Crystal record: Ba3PdPt2Mn3Ga3 (Cm)

Ba3PdPt2Mn3Ga3 was derived from BaPdCuGa (R3m) by replacing Cu by Mn, then replacing 66.7% of the Pd by Pt in an ordered pattern.

We optimised the atoms and lattice with plane-wave r2SCAN in our DFT code, keeping the symmetry. We then ran the hybrid HSE06 (our DFT code) on the result. For comparison we relaxed it with PBEsol (our DFT code).

Computing times, on virtual CPUs of a shared AMD EPYC server
Method | k-points | One run
r2SCAN (our DFT code) | 6×6×6 | 6.1 min on 4 CPUs
r2SCAN (VASP) | 6×6×6 | not given
PBEsol (our DFT code) | 6×6×6 | 4.9 min on 2 CPUs
r2SCAN (our DFT code, second run) | 6×6×6 | 4.3 min on 2 CPUs
HSE06 (our DFT code) | 6×6×6 | 4 min on 16 CPUs
HSE12s (our DFT code) | 6×6×6 | 3.5 min on 16 CPUs
PBEsol+DMFT (w2dynamics) | 6×6×6 | not given
One run is the wall time to compute the 12-atom cell from scratch, at fixed geometry with those k-points, plus any analysis of its bands, orbitals and charges, which differs between methods. DMFT's k-points and times are for primitive cells, which can have fewer atoms, and one run covers its bands and all the iterations of its loop.

r2SCAN tends to overstate a metal's moments. The formation energy's elemental references include antiferromagnetic fcc Mn. HSE06 tends to make a metal's bands too wide and its moments too large, so a GGA is often nearer to measurement. The density of states is a broadened average over interpolated bands, and can be 20% or more from the value at the Fermi level itself. Bulk Ba3PdPt2Mn3Ga3 was computed with parallel spins. At its relaxed geometry under PBEsol, the lower of two antiparallel starts ends within 15 meV per magnetic atom, so the true order is left open. That test may not hold for r2SCAN, which finds much larger moments.

Method | Formation energy (eV/atom) | Spin moment per atom (μB) | Volume per atom (Å³) | Density of states within 0.4 eV of E_F (states/eV per atom)
r2SCAN | −0.573 | 1.00 | 24.92 | 0.45
HSE06 | n/a | 1.01 | n/a | 0.37
PBEsol | −0.337 | 0.80 | 23.60 | 0.68

It has no band gap in r2SCAN. It has none in HSE06 or HSE12s either. Dynamical mean-field theory (PBEsol+DMFT in w2dynamics; U = 6 eV and J = 0.76 eV on Mn d; U = 5.1 eV and J = 0.7 eV on Pd d) describes the paramagnet at 600 K. Such results depend on U and J. The paramagnet is a metal whose carriers scatter strongly off the large moments of Mn, so no mass enhancement is given. It has unscreened d moments of up to 3.6 μB.

At 0 K, the machine-learned potential SevenNet-l3i5 finds a vibration that is very soft or unstable.

data_Ba3PdPt2Mn3Ga3
_symmetry_space_group_name_H-M 'Cm'
_symmetry_Int_Tables_number 8
_cell_length_a 7.752
_cell_length_b 13.423
_cell_length_c 6.303
_cell_angle_alpha 90
_cell_angle_beta 114.23
_cell_angle_gamma 90
loop_
_atom_site_label
_atom_site_fract_x
_atom_site_fract_y
_atom_site_fract_z
Mn1 0.4804 0.3337 0.4419
Mn2 0.481 0 0.4415
Ga1 0.1747 0.333 0.5248
Ga2 0.1749 0 0.5231
Pd1 0.8554 0 0.5663
Pt1 0.3543 0.1666 0.5628
Ba1 0.1657 0.1682 0.9926
Ba2 0.6609 0 0.9922